Relaxed structures: MgMnPt2

A uniaxial stress strained MgMnPt2 along [110]. Positive strain is tensile. Indices refer to the conventional cell of the ordered crystal (P4/mmm). On the tetragonal axes of the simpler crystal in which Mg and Mn aren't told apart, [110] is of the type <100>. The atoms and the rest of the lattice relaxed, so that the only stress is the imposed one.

MgMnPt2 (Pmmm), +0.75% uniaxial strain along [110], spin-polarized, relaxed in r2SCAN:
{"group": "Cmmm", "cell": {"a": 5.877, "b": 5.918, "c": 3.497}, "sites": [["Mg", "2a", 0, 0, 0], ["Mn", "2b", 0, 0.5, 0], ["Pt", "4f", 0.25, 0.25, 0.5]]}

MgMnPt2 (Pmmm), +0.75% uniaxial strain along [110], spin-polarized, relaxed in PBEsol:
{"group": "P2/m", "cell": {"a": 4.079, "b": 3.548, "c": 4.085, "beta": 90.35}, "sites": [["Mg", "1a", 0, 0, 0], ["Mn", "1g", 0.5, 0, 0.5], ["Pt", "1e", 0.5, 0.5, 0], ["Pt", "1f", 0, 0.5, 0.5]]}

MgMnPt2 (Pmmm), +1.5% uniaxial strain along [110], spin-polarized, relaxed in r2SCAN:
{"group": "P2/m", "cell": {"a": 4.186, "b": 3.478, "c": 4.187, "beta": 90.81}, "sites": [["Mg", "1a", 0, 0, 0], ["Mn", "1g", 0.5, 0, 0.5], ["Pt", "1e", 0.5, 0.5, 0], ["Pt", "1f", 0, 0.5, 0.5]]}

MgMnPt2 (Pmmm), +2.25% uniaxial strain along [110], spin-polarized, relaxed in r2SCAN:
{"group": "P2/m", "cell": {"a": 4.201, "b": 3.461, "c": 4.203, "beta": 91.24}, "sites": [["Mg", "1a", 0, 0, 0], ["Mn", "1g", 0.5, 0, 0.5], ["Pt", "1e", 0.5, 0.5, 0], ["Pt", "1f", 0, 0.5, 0.5]]}

MgMnPt2 (Pmmm), +2.25% uniaxial strain along [110], spin-polarized, relaxed in PBEsol:
{"group": "P2/m", "cell": {"a": 4.117, "b": 3.497, "c": 4.124, "beta": 90.97}, "sites": [["Mg", "1a", 0, 0, 0], ["Mn", "1g", 0.5, 0, 0.5], ["Pt", "1e", 0.5, 0.5, 0], ["Pt", "1f", 0, 0.5, 0.5]]}

MgMnPt2 (Pmmm), +2.25% uniaxial strain along [110], spin-polarized, relaxed in HSE06:
{"group": "P2/m", "cell": {"a": 4.22, "b": 3.478, "c": 4.226, "beta": 91.17}, "sites": [["Mg", "1a", 0, 0, 0], ["Mn", "1g", 0.5, 0, 0.5], ["Pt", "1e", 0.5, 0.5, 0], ["Pt", "1f", 0, 0.5, 0.5]]}

MgMnPt2 (Pmmm), +2.25% uniaxial strain along [110], other dimensions held, spin-polarized, relaxed in r2SCAN:
{"group": "P2/m", "cell": {"a": 4.2, "b": 3.516, "c": 4.201, "beta": 91.27}, "sites": [["Mg", "1a", 0, 0, 0], ["Mn", "1g", 0.5, 0, 0.5], ["Pt", "1e", 0.5, 0.5, 0], ["Pt", "1f", 0, 0.5, 0.5]]}

MgMnPt2 (Pmmm), +2.25% uniaxial strain along [110], other dimensions held, spin-polarized, relaxed in PBEsol:
{"group": "P2/m", "cell": {"a": 4.108, "b": 3.571, "c": 4.111, "beta": 91.27}, "sites": [["Mg", "1a", 0, 0, 0], ["Mn", "1g", 0.5, 0, 0.5], ["Pt", "1e", 0.5, 0.5, 0], ["Pt", "1f", 0, 0.5, 0.5]]}
